Relaxed structures from a DFT study of Cu on Zr's site in ZrO2 (P21/c)

They can include metastable forms and reference structures, such as a clean host or a free molecule. Learned potentials proposed many of the starting structures, and made any amorphous part.

A periodic cell (CuO96Zr47, charge -1, atomic moments summing to 1.9 μB), relaxed in r2SCAN:
144
Lattice="-4.2916 10.4506 -5.2504 -4.2916 -10.4506 -5.2504 -6.8758 0 10.5295" pbc="T T T"
Cu -7.571 0.133 -8.743
O -9.208 1.307 -8.009
O -8.722 -1.34 -7.763
O -6.919 -4.342 -7.068
O -6.905 0.861 -7.031
Zr -10.313 -0.212 -6.795
Zr -8.098 -2.829 -6.353
Zr -8.117 2.389 -6.38
O -6.365 -1.746 -6.054
O -6.376 3.477 -6.077
O -4.682 -9.045 -5.524
O -4.536 -3.953 -5.365
O -9.686 1.278 -5.373
O -4.527 1.27 -5.37
O -4.531 6.51 -5.369
O -9.199 -1.265 -5.135
O -7.354 -3.485 -4.421
O -7.354 1.73 -4.45
O -7.341 6.977 -4.428
Zr -5.582 -7.674 -4.162
Zr -5.628 2.831 -4.154
Zr -5.571 8.118 -4.161
Zr -10.775 -2.399 -4.148
Zr -5.621 -2.394 -4.14
Zr -8.523 -5.02 -3.718
Zr -3.396 -5.008 -3.729
Zr -8.542 0.22 -3.726
Zr -3.386 0.223 -3.722
Zr -8.532 5.462 -3.725
Zr -3.392 5.455 -3.728
O -6.804 -6.112 -3.432
O -11.953 -0.879 -3.434
O -6.813 -0.871 -3.435
O -6.813 4.35 -3.44
O -10.114 -3.884 -2.73
O -4.962 -3.883 -2.732
O -10.115 1.344 -2.734
O -4.98 1.349 -2.743
O -4.962 6.588 -2.739
O -4.482 -6.578 -2.51
O -9.63 -1.349 -2.502
O -4.485 -1.344 -2.505
O -9.639 3.881 -2.493
O -4.487 3.889 -2.51
O -7.789 -4.356 -1.795
O -2.637 -4.354 -1.803
O -12.934 0.859 -1.806
O -7.794 0.875 -1.802
O -2.665 0.868 -1.813
O -7.788 6.097 -1.801
Zr -6.055 -5.447 -1.526
Zr -11.211 -0.223 -1.509
Zr -6.058 -0.217 -1.517
Zr -6.054 5.013 -1.52
Zr -8.977 -2.836 -1.088
Zr -3.804 -2.827 -1.084
Zr -8.984 2.397 -1.082
Zr -3.819 2.399 -1.096
Zr -8.968 7.616 -1.088
O -7.243 -6.957 -0.8
O -12.377 -1.755 -0.806
O -7.243 -1.744 -0.806
O -2.085 -1.722 -0.816
O -7.249 3.491 -0.806
O -2.13 3.529 -0.807
O -7.23 8.708 -0.817
O -10.549 -3.961 -0.096
O -5.392 -3.953 -0.105
O -10.554 1.26 -0.096
O -5.403 1.271 -0.109
O -10.549 6.483 -0.096
O -5.384 6.493 -0.111
O -10.064 -6.494 0.131
O -4.909 -6.49 0.119
O -10.059 -1.273 0.132
O -4.916 -1.265 0.125
O -10.09 3.937 0.144
O -4.926 3.958 0.123
O -8.21 -8.713 0.819
O -13.379 -3.473 0.843
O -8.221 -3.493 0.838
O -8.219 1.736 0.83
O -3.076 1.745 0.823
O -8.219 6.958 0.829
O -13.454 1.672 0.875
Zr -6.483 -7.615 1.11
Zr -11.657 -2.383 1.122
Zr -6.486 -2.4 1.116
Zr -11.721 2.778 1.135
Zr -6.49 2.834 1.112
Zr -9.411 -5.016 1.55
Zr -9.405 0.216 1.537
Zr -4.244 0.221 1.53
Zr -9.421 5.435 1.544
O -7.679 -6.112 1.841
O -7.668 -0.872 1.819
O -2.516 -0.875 1.822
O -12.836 4.351 1.839
O -7.681 4.352 1.823
O -12.792 -0.866 1.856
O -10.976 -3.882 2.531
O -5.828 -3.886 2.528
O -10.97 1.333 2.536
O -5.82 1.341 2.517
O -10.987 6.573 2.533
O -10.508 -6.589 2.767
O -10.481 -1.352 2.763
O -5.343 -1.347 2.752
O -10.513 3.872 2.765
O -5.35 3.879 2.751
O -10.489 9.108 2.751
O -3.479 0.882 3.443
O -8.656 -4.373 3.475
O -8.647 0.869 3.461
O -8.665 6.098 3.465
Zr -6.917 -0.223 3.74
Zr -6.928 5.015 3.739
Zr -12.072 -5.454 3.757
Zr -6.93 -5.472 3.765
Zr -12.045 -0.236 3.755
Zr -12.071 5.009 3.754
Zr -9.87 -8.121 4.203
Zr -9.833 -2.842 4.175
Zr -9.834 2.396 4.168
Zr -4.675 2.393 4.154
Zr -9.845 7.653 4.18
O -8.098 -1.749 4.448
O -8.099 3.482 4.448
O -8.13 -6.995 4.485
O -6.247 1.268 5.134
O -10.93 -6.477 5.393
O -10.915 -1.273 5.396
O -5.773 -1.274 5.377
O -10.929 3.964 5.392
O -10.927 9.25 5.383
O -9.082 -3.486 6.095
O -9.08 1.747 6.091
Zr -7.353 -2.386 6.379
Zr -7.344 2.833 6.373
Zr -5.102 0.216 6.778
O -8.533 -0.868 7.08
O -8.535 4.356 7.077
O -6.668 1.326 7.738
Zr -7.762 -0.185 9.024

A periodic cell (CuO96Zr47, charge +1), relaxed in r2SCAN:
144
Lattice="-4.2916 10.4506 -5.2504 -4.2916 -10.4506 -5.2504 -6.8758 0 10.5295" pbc="T T T"
O -6.722 -0.251 -8.186
O -8.972 -1.495 -7.661
O -6.92 0.684 -7.075
O -6.948 -4.381 -7.038
Zr -10.326 -0.197 -6.805
Zr -8.125 -2.827 -6.351
Zr -8.195 2.417 -6.395
O -6.371 3.426 -6.15
O -6.333 -1.767 -6.087
O -4.526 -9.155 -5.457
O -4.533 -3.945 -5.379
O -4.499 6.528 -5.365
O -9.7 1.273 -5.329
O -4.51 1.27 -5.347
O -9.204 -1.259 -5.103
O -7.313 1.656 -4.568
O -7.365 -3.466 -4.405
O -7.364 6.968 -4.426
Zr -5.65 2.828 -4.176
Zr -5.616 -7.628 -4.118
Zr -10.783 -2.376 -4.147
Zr -5.633 -2.401 -4.144
Zr -5.635 8.088 -4.092
Zr -8.543 -5.002 -3.734
Zr -3.398 -5.001 -3.74
Zr -8.541 0.218 -3.732
Zr -3.376 0.236 -3.708
Zr -3.402 5.442 -3.72
Zr -8.544 5.454 -3.727
O -6.838 4.317 -3.456
O -6.807 -6.095 -3.448
O -12.006 -0.911 -3.357
O -6.801 -0.869 -3.446
O -4.976 6.502 -2.757
O -5.049 -9.019 -2.657
O -10.115 -3.875 -2.73
O -4.965 -3.868 -2.739
O -10.124 1.345 -2.717
O -4.967 1.352 -2.746
O -4.468 -6.519 -2.525
O -9.645 -1.332 -2.5
O -4.472 -1.334 -2.513
O -9.628 3.881 -2.509
O -4.482 3.875 -2.526
O -7.793 -4.356 -1.805
O -2.641 -4.349 -1.807
O -12.943 0.906 -1.784
O -7.775 0.905 -1.83
O -2.641 0.869 -1.81
O -7.786 6.109 -1.816
Zr -6.065 -5.436 -1.528
Zr -11.215 -0.199 -1.504
Zr -6.046 -0.202 -1.533
Zr -6.053 5.012 -1.533
Zr -8.936 -2.808 -1.124
Zr -3.821 -2.824 -1.091
Zr -8.975 2.404 -1.093
Zr -3.821 2.408 -1.1
Zr -8.959 7.64 -1.091
O -7.246 -6.957 -0.804
O -2.08 -1.753 -0.82
O -7.234 -1.73 -0.823
O -7.255 3.497 -0.804
O -2.067 3.453 -0.841
O -7.277 8.758 -0.771
O -12.477 -1.584 -0.602
O -5.404 -3.965 -0.108
O -10.56 -3.934 -0.105
O -10.573 1.281 -0.084
O -5.405 1.283 -0.116
O -10.546 6.508 -0.098
O -5.401 6.5 -0.114
O -10.07 -6.466 0.107
O -4.895 -6.52 0.088
O -10.049 -1.27 0.106
O -4.926 -1.263 0.116
O -10.067 3.97 0.142
O -4.915 3.965 0.105
O -8.227 -8.712 0.83
O -8.232 -3.478 0.818
O -8.237 1.742 0.829
O -3.073 1.755 0.817
O -8.219 6.963 0.825
O -13.389 -3.376 0.943
Cu -14.522 0.397 0.925
O -13.509 1.901 0.888
Zr -11.542 -2.544 1.037
Zr -6.486 -7.636 1.104
Zr -6.491 -2.387 1.112
Zr -11.653 2.849 1.137
Zr -6.492 2.84 1.099
Zr -9.359 -5.033 1.539
Zr -9.416 0.233 1.52
Zr -4.267 0.237 1.527
Zr -9.412 5.47 1.546
O -7.658 -6.107 1.832
O -7.717 -0.884 1.82
O -2.572 -0.859 1.799
O -12.798 4.411 1.806
O -7.687 4.364 1.833
O -10.939 -3.92 2.53
O -5.83 -3.878 2.517
O -11.031 1.332 2.538
O -5.87 1.352 2.51
O -10.977 6.581 2.537
O -10.492 -6.557 2.734
O -10.715 -1.361 2.658
O -5.378 -1.337 2.747
O -5.346 3.882 2.729
O -10.498 3.884 2.758
O -10.5 9.109 2.779
O -3.536 0.875 3.442
O -8.632 -4.363 3.464
O -8.714 0.842 3.461
O -8.631 6.169 3.496
Zr -6.886 -5.433 3.749
Zr -6.933 -0.212 3.736
Zr -12.086 5.021 3.747
Zr -6.916 5.002 3.708
Zr -12.091 -5.447 3.752
Zr -11.966 -0.219 3.869
Zr -9.816 -7.99 4.113
Zr -4.681 2.39 4.145
Zr -9.826 -2.861 4.166
Zr -9.831 2.418 4.168
Zr -9.848 7.66 4.208
O -8.131 -1.736 4.433
O -8.105 3.488 4.426
O -8.083 -6.96 4.457
O -6.266 1.282 5.134
O -10.94 -6.469 5.371
O -10.882 -1.265 5.388
O -5.802 -1.257 5.382
O -10.956 3.968 5.381
O -10.977 9.26 5.437
O -9.086 -3.477 6.066
O -9.083 1.765 6.089
Zr -7.349 -2.398 6.362
Zr -7.346 2.84 6.355
Zr -5.122 0.227 6.79
O -8.53 -0.873 7.071
O -8.522 4.383 7.055
O -6.686 1.356 7.748
Zr -7.807 -0.241 8.979

A periodic cell (CuO96Zr47, charge +3), relaxed in r2SCAN:
144
Lattice="-4.2916 10.4506 -5.2504 -4.2916 -10.4506 -5.2504 -6.8758 0 10.5295" pbc="T T T"
Cu -7.764 1.113 -8.929
O -8.913 -1.465 -7.7
O -6.892 1.011 -7.33
O -6.88 -4.305 -7.123
Zr -10.343 -0.254 -6.768
Zr -8.121 -2.839 -6.369
Zr -8.16 2.425 -6.322
O -6.433 -1.631 -6.13
O -6.438 3.522 -6.009
O -4.542 -3.942 -5.389
O -4.525 1.275 -5.358
O -4.523 6.458 -5.392
O -4.446 -9.14 -5.285
O -9.672 1.269 -5.348
O -9.23 -1.286 -5.105
O -7.259 1.589 -4.577
O -7.326 -3.505 -4.478
O -7.332 6.914 -4.451
Zr -5.621 -2.404 -4.159
Zr -5.698 -7.568 -4.149
Zr -10.793 -2.397 -4.12
Zr -5.64 2.828 -4.129
Zr -5.667 8.029 -4.04
Zr -8.552 -4.984 -3.74
Zr -3.406 -5.01 -3.733
Zr -8.516 0.189 -3.738
Zr -3.377 0.214 -3.722
Zr -8.549 5.436 -3.714
Zr -3.392 5.398 -3.726
O -6.849 -6.096 -3.411
O -6.814 -0.931 -3.41
O -6.871 4.262 -3.38
O -12.103 -1.086 -3.171
O -4.96 6.478 -2.755
O -5.022 -9.105 -2.709
O -10.109 -3.882 -2.723
O -4.951 -3.867 -2.746
O -10.118 1.312 -2.725
O -4.944 1.33 -2.737
O -4.512 -6.556 -2.505
O -9.641 -1.313 -2.504
O -4.453 -1.338 -2.496
O -9.642 3.865 -2.499
O -4.488 3.869 -2.506
O -2.602 -4.301 -1.851
O -7.737 0.94 -1.876
O -12.857 0.999 -1.911
O -7.765 -4.296 -1.843
O -2.59 0.914 -1.827
O -7.754 6.156 -1.845
Zr -6.072 -5.424 -1.512
Zr -6.043 -0.222 -1.522
Zr -11.171 -0.103 -1.549
Zr -6.062 5.002 -1.509
Zr -8.952 -2.816 -1.117
Zr -3.786 -2.824 -1.09
Zr -8.935 2.403 -1.094
Zr -3.843 2.391 -1.097
Zr -8.973 7.625 -1.095
O -7.272 -6.919 -0.765
O -7.296 -1.665 -0.763
O -2.123 3.517 -0.791
O -1.961 -1.721 -0.724
O -7.268 3.528 -0.745
O -7.337 8.826 -0.679
O -12.818 -1.304 -0.31
O -10.567 -3.959 -0.098
O -5.374 -3.948 -0.124
O -10.508 1.292 -0.097
O -5.402 1.268 -0.11
O -10.543 6.51 -0.111
O -5.402 6.501 -0.112
O -10.064 -6.502 0.124
O -4.92 -6.514 0.126
O -10.242 -1.321 0.057
O -4.921 -1.281 0.119
O -10.047 3.967 0.134
O -4.916 3.951 0.121
O -13.846 -0.897 0.669
O -13.193 1.636 0.688
O -8.16 -8.836 0.757
O -8.216 -3.532 0.775
O -8.193 1.67 0.807
O -3.053 1.701 0.783
O -8.181 6.893 0.765
Zr -6.498 -7.639 1.102
Zr -11.577 -2.624 1.092
Zr -6.503 -2.394 1.112
Zr -6.481 2.817 1.121
Zr -11.596 2.867 1.136
Zr -9.349 -5.053 1.546
Zr -9.432 0.222 1.528
Zr -4.262 0.216 1.538
Zr -9.379 5.444 1.509
O -7.697 -6.172 1.87
O -7.807 -0.982 1.878
O -2.62 -0.968 1.882
O -12.881 4.276 1.879
O -7.703 4.294 1.876
O -10.933 -3.923 2.534
O -5.826 -3.894 2.503
O -10.999 1.346 2.535
O -5.844 1.324 2.529
O -10.987 6.52 2.502
O -10.882 -1.318 2.655
O -5.409 -1.34 2.748
O -5.341 3.875 2.743
O -10.496 -6.578 2.756
O -10.493 3.891 2.771
O -10.528 9.069 2.785
O -8.614 -4.305 3.427
O -8.676 0.88 3.414
O -3.455 0.933 3.382
O -8.558 6.223 3.401
Zr -6.899 -5.435 3.747
Zr -6.947 -0.222 3.746
Zr -6.894 4.966 3.719
Zr -12.081 -5.465 3.754
Zr -12.11 -0.101 3.838
Zr -12.116 4.959 3.752
Zr -9.784 -8.029 4.146
Zr -9.94 7.481 4.082
Zr -9.849 -2.841 4.179
Zr -9.817 2.403 4.171
Zr -4.669 2.365 4.151
O -8.112 -6.896 4.502
O -8.193 -1.676 4.503
O -8.129 3.528 4.482
O -6.257 1.266 5.157
O -10.94 -6.489 5.394
O -10.943 -1.252 5.376
O -5.82 -1.282 5.388
O -10.952 3.919 5.4
O -10.823 9.088 5.393
O -9.076 -3.533 6.028
O -9.046 6.906 6.005
O -9.048 1.698 6.057
Zr -7.373 -2.397 6.36
Zr -7.34 2.823 6.369
Zr -5.115 0.195 6.795
O -8.561 -0.914 7.146
O -8.547 4.306 7.11
O -6.669 1.319 7.799
Zr -7.787 -0.179 8.989

A periodic cell (CuO96Zr47, charge -2, atomic moments summing to 1 μB), relaxed in r2SCAN:
144
Lattice="-4.2916 10.4506 -5.2504 -4.2916 -10.4506 -5.2504 -6.8758 0 10.5295" pbc="T T T"
O -8.88 -1.462 -7.701
O -6.931 -4.387 -7.05
O -6.948 0.872 -6.872
Zr -10.279 -0.2 -6.805
Zr -8.119 -2.843 -6.361
Zr -8.125 2.355 -6.367
O -6.361 -1.797 -6.098
O -6.374 3.494 -6.063
O -4.514 -9.197 -5.38
O -4.529 -3.964 -5.365
O -4.526 1.271 -5.362
O -4.529 6.478 -5.369
O -9.693 1.253 -5.296
O -9.183 -1.272 -5.109
O -7.355 -3.486 -4.408
O -7.392 1.795 -4.354
O -7.348 6.976 -4.421
Zr -10.767 -2.387 -4.15
Zr -5.62 -2.392 -4.157
Zr -5.631 2.823 -4.152
Zr -5.564 -7.687 -4.107
Zr -5.59 8.086 -4.117
Zr -8.516 -5.022 -3.716
Zr -3.385 -5.006 -3.728
Zr -8.54 0.227 -3.712
Zr -3.393 0.212 -3.739
Zr -3.385 5.434 -3.73
Zr -8.523 5.452 -3.725
O -6.794 -0.857 -3.452
O -6.786 -6.119 -3.437
O -11.949 -0.866 -3.426
O -6.796 4.365 -3.437
O -4.961 6.512 -2.751
O -10.104 -3.886 -2.731
O -4.96 -3.874 -2.74
O -10.12 1.347 -2.7
O -4.961 1.332 -2.737
O -5.135 -9.009 -2.603
O -4.436 -6.541 -2.513
O -9.63 -1.35 -2.495
O -4.473 -1.347 -2.506
O -9.627 3.882 -2.498
O -4.474 3.856 -2.508
O -7.78 -4.369 -1.793
O -2.626 -4.34 -1.808
O -7.795 0.85 -1.771
O -12.937 0.858 -1.776
O -2.631 0.858 -1.808
O -7.784 6.089 -1.788
Zr -6.036 -5.459 -1.526
Zr -11.203 -0.226 -1.501
Zr -6.047 -0.22 -1.52
Zr -6.043 5 -1.522
Zr -8.97 -2.843 -1.092
Zr -3.805 -2.829 -1.09
Zr -8.972 2.392 -1.08
Zr -3.797 2.383 -1.092
Zr -8.944 7.631 -1.086
O -7.232 -6.974 -0.804
O -12.38 -1.765 -0.818
O -7.232 -1.755 -0.819
O -2.09 -1.729 -0.81
O -7.231 3.471 -0.812
O -2.063 3.455 -0.824
O -7.236 8.715 -0.797
O -10.539 -3.963 -0.099
O -5.389 -3.955 -0.112
O -10.543 1.263 -0.087
O -5.394 1.266 -0.109
O -10.539 6.501 -0.098
O -5.392 6.484 -0.107
O -10.06 -6.495 0.136
O -4.919 -6.482 0.125
O -10.054 -1.271 0.124
O -4.916 -1.266 0.121
O -10.051 3.962 0.13
O -4.902 3.952 0.119
O -8.221 -8.697 0.849
O -13.373 -3.487 0.849
O -8.215 -3.483 0.832
O -8.221 1.744 0.843
O -3.068 1.744 0.831
O -8.216 6.968 0.842
O -13.366 1.821 0.859
Cu -14.26 0.141 0.956
Zr -6.473 -7.619 1.119
Zr -11.655 -2.368 1.131
Zr -6.48 -2.396 1.11
Zr -11.655 2.827 1.125
Zr -6.481 2.828 1.111
Zr -9.405 -5.004 1.548
Zr -4.243 0.221 1.54
Zr -9.4 5.441 1.545
Zr -9.418 0.214 1.552
O -7.66 -6.084 1.819
O -7.668 -0.869 1.813
O -2.538 -0.868 1.802
O -12.78 -0.806 1.759
O -12.793 4.397 1.819
O -7.659 4.355 1.817
O -10.98 -3.88 2.535
O -5.812 -3.881 2.518
O -5.838 1.346 2.52
O -10.969 1.359 2.542
O -10.968 6.578 2.531
O -10.489 -1.347 2.749
O -5.349 -1.35 2.749
O -10.485 9.107 2.748
O -10.484 -6.569 2.765
O -10.487 3.886 2.772
O -5.335 3.872 2.753
O -8.647 -4.342 3.463
O -3.531 0.836 3.473
O -8.645 0.865 3.466
O -8.647 6.077 3.469
Zr -6.907 -5.434 3.74
Zr -12.177 -0.184 3.703
Zr -6.911 -0.22 3.74
Zr -6.909 5.003 3.744
Zr -12.07 -5.462 3.762
Zr -12.072 4.999 3.76
Zr -9.816 -8.055 4.193
Zr -9.851 -2.814 4.166
Zr -9.839 2.385 4.177
Zr -4.664 2.38 4.161
Zr -9.841 7.617 4.174
O -8.078 -6.959 4.434
O -8.098 -1.74 4.444
O -8.09 3.473 4.45
O -6.247 1.266 5.153
O -10.911 -6.495 5.392
O -10.935 -1.266 5.386
O -5.769 -1.266 5.379
O -10.91 3.95 5.395
O -10.927 9.123 5.356
O -9.084 -3.467 6.09
O -9.069 1.734 6.095
Zr -7.347 -2.392 6.367
Zr -7.337 2.827 6.376
Zr -5.102 0.217 6.793
O -8.525 -0.87 7.077
O -8.52 4.346 7.08
O -6.671 1.342 7.777
Zr -7.765 -0.225 9.012

A periodic cell (CuO96Zr47, atomic moments summing to 1 μB), relaxed in r2SCAN:
144
Lattice="-4.2916 10.4506 -5.2504 -4.2916 -10.4506 -5.2504 -6.8758 0 10.5295" pbc="T T T"
O -6.646 -0.227 -8.113
O -8.954 -1.492 -7.67
O -6.943 -4.378 -7.037
O -6.914 0.709 -6.985
Zr -10.314 -0.203 -6.807
Zr -8.182 2.406 -6.393
Zr -8.114 -2.824 -6.35
O -6.325 -1.791 -6.05
O -6.366 3.43 -6.137
O -4.593 -9.118 -5.47
O -4.532 -3.947 -5.373
O -4.504 6.502 -5.363
O -9.699 1.269 -5.326
O -4.511 1.274 -5.331
O -9.2 -1.259 -5.104
O -7.334 1.695 -4.519
O -7.37 -3.468 -4.389
O -7.362 6.97 -4.425
Zr -5.645 2.83 -4.166
Zr -5.598 -7.653 -4.131
Zr -10.777 -2.382 -4.147
Zr -5.633 -2.403 -4.133
Zr -5.62 8.092 -4.113
Zr -8.533 -5.012 -3.728
Zr -3.393 -5.002 -3.736
Zr -8.542 0.222 -3.726
Zr -3.373 0.235 -3.7
Zr -3.399 5.442 -3.718
Zr -8.54 5.456 -3.728
O -6.827 4.334 -3.456
O -6.8 -6.1 -3.446
O -11.994 -0.91 -3.368
O -6.801 -0.859 -3.444
O -4.972 6.506 -2.756
O -10.111 -3.879 -2.726
O -4.965 -3.876 -2.733
O -10.123 1.347 -2.715
O -4.976 1.353 -2.737
O -5.047 -9.027 -2.647
O -4.458 -6.532 -2.525
O -9.641 -1.337 -2.498
O -4.48 -1.336 -2.508
O -9.622 3.881 -2.512
O -4.481 3.876 -2.521
O -7.792 -4.367 -1.794
O -2.641 -4.35 -1.801
O -12.934 0.896 -1.796
O -7.787 0.891 -1.81
O -2.652 0.87 -1.806
O -7.788 6.105 -1.81
Zr -6.057 -5.446 -1.531
Zr -11.213 -0.203 -1.503
Zr -6.049 -0.201 -1.526
Zr -6.05 5.016 -1.531
Zr -8.938 -2.816 -1.119
Zr -3.82 -2.824 -1.087
Zr -8.978 2.408 -1.087
Zr -3.82 2.408 -1.094
Zr -8.957 7.638 -1.087
O -7.24 -6.966 -0.808
O -7.233 -1.741 -0.825
O -2.111 -1.731 -0.819
O -7.247 3.49 -0.809
O -2.09 3.478 -0.833
O -7.269 8.749 -0.775
O -12.462 -1.607 -0.622
O -5.407 -3.966 -0.104
O -10.561 -3.938 -0.099
O -10.562 1.275 -0.085
O -5.408 1.28 -0.11
O -10.546 6.512 -0.093
O -5.395 6.499 -0.113
O -10.067 -6.47 0.113
O -4.894 -6.515 0.089
O -10.046 -1.272 0.11
O -4.933 -1.262 0.121
O -10.055 3.977 0.134
O -4.918 3.965 0.11
O -8.221 -8.709 0.83
O -8.236 -3.477 0.823
O -8.235 1.744 0.836
O -3.082 1.76 0.826
O -13.438 1.905 0.842
O -8.216 6.959 0.829
O -13.393 -3.374 0.946
Zr -11.546 -2.543 1.04
Cu -14.54 0.36 0.971
Zr -6.481 -7.633 1.105
Zr -6.493 -2.39 1.115
Zr -11.681 2.84 1.121
Zr -6.491 2.838 1.102
Zr -9.362 -5.04 1.549
Zr -9.421 0.237 1.527
Zr -4.261 0.233 1.53
Zr -9.418 5.465 1.552
O -7.646 -6.094 1.818
O -7.715 -0.884 1.821
O -2.562 -0.858 1.798
O -12.788 4.431 1.806
O -7.685 4.364 1.83
O -10.942 -3.921 2.533
O -5.823 -3.874 2.518
O -11.01 1.339 2.549
O -5.864 1.349 2.513
O -10.978 6.591 2.542
O -10.492 -6.565 2.745
O -10.714 -1.365 2.659
O -5.374 -1.339 2.748
O -5.346 3.877 2.733
O -10.494 3.892 2.769
O -10.493 9.114 2.762
O -3.533 0.866 3.448
O -8.631 -4.355 3.465
O -8.702 0.842 3.467
O -8.633 6.156 3.5
Zr -6.931 -0.213 3.737
Zr -12.081 5.015 3.75
Zr -6.924 5.001 3.712
Zr -12.087 -5.453 3.759
Zr -6.882 -5.433 3.75
Zr -11.979 -0.22 3.879
Zr -9.818 -8.021 4.148
Zr -4.677 2.387 4.146
Zr -9.831 -2.858 4.17
Zr -9.834 2.417 4.169
Zr -9.867 7.671 4.208
O -8.071 -6.95 4.424
O -8.13 -1.734 4.435
O -8.098 3.48 4.429
O -6.26 1.28 5.135
O -10.937 -6.466 5.378
O -10.876 -1.27 5.4
O -5.797 -1.258 5.377
O -10.944 3.96 5.39
O -10.981 9.19 5.379
O -9.088 -3.47 6.072
O -9.078 1.762 6.095
Zr -7.351 -2.39 6.367
Zr -7.34 2.836 6.364
Zr -5.116 0.225 6.789
O -8.527 -0.866 7.078
O -8.519 4.382 7.057
O -6.677 1.345 7.746
Zr -7.792 -0.223 8.999

A periodic cell (CuO96Zr47, charge +2, atomic moments summing to 0.9 μB), relaxed in r2SCAN:
144
Lattice="-4.2916 10.4506 -5.2504 -4.2916 -10.4506 -5.2504 -6.8758 0 10.5295" pbc="T T T"
O -6.723 -0.169 -8.196
O -8.905 -1.459 -7.682
O -6.843 0.731 -7.169
O -6.941 -4.366 -7.037
Zr -10.324 -0.194 -6.799
Zr -8.23 2.471 -6.362
Zr -8.129 -2.829 -6.348
O -6.372 3.396 -6.168
O -6.347 -1.704 -6.092
O -4.546 -9.139 -5.477
O -4.536 -3.938 -5.375
O -4.49 6.538 -5.363
O -9.707 1.276 -5.32
O -4.498 1.258 -5.335
O -9.201 -1.256 -5.11
O -7.305 1.633 -4.595
O -7.358 -3.46 -4.413
O -7.363 6.969 -4.42
Zr -5.65 2.822 -4.172
Zr -5.627 -7.614 -4.111
Zr -10.785 -2.374 -4.144
Zr -5.631 -2.402 -4.131
Zr -5.64 8.086 -4.092
Zr -8.549 -4.996 -3.732
Zr -3.401 -5.001 -3.735
Zr -8.543 0.214 -3.725
Zr -3.37 0.242 -3.693
Zr -3.401 5.443 -3.715
Zr -8.546 5.46 -3.716
O -6.839 4.309 -3.462
O -6.814 -6.087 -3.448
O -6.8 -0.871 -3.441
O -12.015 -0.926 -3.341
O -5.002 -9.023 -2.65
O -10.113 -3.866 -2.724
O -4.966 -3.859 -2.734
O -10.124 1.344 -2.709
O -4.968 1.359 -2.74
O -4.977 6.52 -2.747
O -4.486 -6.503 -2.52
O -9.641 -1.324 -2.502
O -4.472 -1.33 -2.508
O -9.626 3.881 -2.502
O -4.481 3.885 -2.522
O -2.646 -4.363 -1.797
O -7.798 -4.347 -1.807
O -12.943 0.913 -1.784
O -7.769 0.912 -1.835
O -2.641 0.872 -1.807
O -7.782 6.111 -1.816
Zr -6.083 -5.42 -1.522
Zr -11.218 -0.196 -1.5
Zr -6.044 -0.201 -1.525
Zr -6.055 5.011 -1.528
Zr -8.938 -2.797 -1.122
Zr -3.824 -2.824 -1.086
Zr -8.972 2.402 -1.089
Zr -3.825 2.414 -1.094
Zr -8.957 7.64 -1.088
O -7.244 -6.954 -0.798
O -2.075 -1.764 -0.821
O -7.232 -1.729 -0.82
O -7.254 3.499 -0.801
O -2.066 3.456 -0.832
O -7.268 8.758 -0.771
O -12.491 -1.559 -0.569
O -5.404 -3.964 -0.099
O -10.556 -3.936 -0.106
O -10.575 1.278 -0.075
O -5.4 1.283 -0.109
O -10.54 6.505 -0.092
O -5.399 6.501 -0.111
O -10.066 -6.468 0.107
O -4.901 -6.515 0.098
O -10.046 -1.276 0.102
O -4.921 -1.264 0.121
O -10.067 3.966 0.149
O -4.915 3.965 0.108
O -8.226 -8.72 0.83
O -8.231 -3.478 0.818
O -8.234 1.738 0.83
O -3.065 1.753 0.822
O -8.213 6.958 0.822
O -13.385 -3.371 0.946
Cu -14.589 0.412 0.905
O -13.536 1.892 0.886
Zr -11.532 -2.556 1.034
Zr -6.496 -7.641 1.117
Zr -6.49 -2.387 1.117
Zr -6.49 2.84 1.103
Zr -11.643 2.851 1.143
Zr -9.353 -5.036 1.536
Zr -9.408 0.231 1.519
Zr -4.265 0.236 1.532
Zr -9.406 5.469 1.547
O -7.661 -6.114 1.841
O -7.712 -0.883 1.823
O -2.558 -0.864 1.813
O -12.805 4.396 1.811
O -7.686 4.362 1.839
O -10.933 -3.924 2.534
O -5.83 -3.877 2.526
O -11.047 1.315 2.544
O -5.862 1.351 2.515
O -10.978 6.568 2.541
O -10.494 -6.554 2.731
O -10.696 -1.374 2.665
O -5.343 3.885 2.73
O -5.373 -1.335 2.751
O -10.498 3.875 2.758
O -10.5 9.099 2.782
O -3.52 0.883 3.442
O -8.626 -4.377 3.466
O -8.722 0.834 3.466
O -8.624 6.18 3.495
Zr -6.931 -0.214 3.741
Zr -12.085 5.023 3.746
Zr -6.91 5.002 3.71
Zr -12.089 -5.441 3.753
Zr -6.878 -5.437 3.755
Zr -11.887 -0.254 3.907
Zr -9.812 -7.979 4.098
Zr -4.681 2.391 4.147
Zr -9.803 -2.886 4.17
Zr -9.823 2.419 4.172
Zr -9.834 7.656 4.207
O -8.123 -1.744 4.435
O -8.107 3.493 4.43
O -8.08 -6.966 4.469
O -6.267 1.28 5.135
O -10.94 -6.467 5.375
O -10.861 -1.28 5.404
O -5.798 -1.26 5.385
O -10.968 3.968 5.383
O -10.998 9.289 5.432
O -9.076 -3.491 6.07
O -9.081 1.769 6.095
Zr -7.34 -2.405 6.365
Zr -7.345 2.841 6.355
Zr -5.123 0.223 6.792
O -8.531 -0.878 7.069
O -8.526 4.385 7.059
O -6.685 1.354 7.746
Zr -7.815 -0.248 8.961
